Crystal record: GeCSi4N8 (R3m)

This crystal was modelled from GeSi2N4 (R3m; itself made from Si3N4 by substitution) by replacing 50% of the Ge by Hf in an ordered pattern, then replacing Hf by C.

Method
VASP relaxed the cell in LDA, with PBE PAW potentials (C, N, Si, Ge_d), a 520 eV cutoff, Gaussian smearing of 0.1 eV. A copy was also relaxed with the machine-learned potential PET-OMAD-S.

Computing times, on virtual CPUs of a shared server
Method | k-points | One run
LDA (VASP) | 7×7×7 | 1.8 min on 1 CPU
PET-OMAD-S | n/a | under 1 s on 1 CPU
One run is the wall time to compute the 14-atom cell from scratch, at fixed geometry with those k-points, plus any analysis of its bands, orbitals and charges, which differs between methods.

The formation energy's elemental references include diamond-cubic C.

Structure
The crystal is trigonal (R3m). Its primitive cell in extended XYZ format, in Å:
14
Lattice="2.7452 -4.4599 1.585 -2.7452 -4.4599 1.585 0 -4.4599 -3.1699" pbc="T T T"
N 0 -3.922 -1.329
N -1.366 -6.291 -0.789
N 0 -8.291 0
N 1.366 -6.291 -0.789
N 0 -1.828 0
N -1.151 -3.922 0.665
N 0 -6.291 1.577
N 1.151 -3.922 0.665
Si -1.324 -7.176 0.765
Si 1.324 -7.176 0.765
Si 0 -7.176 -1.529
Si 0 -10.089 0
C 0 -4.528 0
Ge 0 -0.032 0

Properties
Method | Band gap (eV) | Formation energy (eV/atom) | Volume per atom (Å³) | Bulk modulus (GPa)
LDA | 0.14 | −0.681 | 8.32 | n/a
PET-OMAD-S | n/a | −0.493 | 8.51 | 211

The tight-binding model GFN1-xTB disagrees on the volume per atom, giving 9.32 Å³.

Stability
At 0 K, PET-OMAD-S finds no imaginary vibration at the zone centre.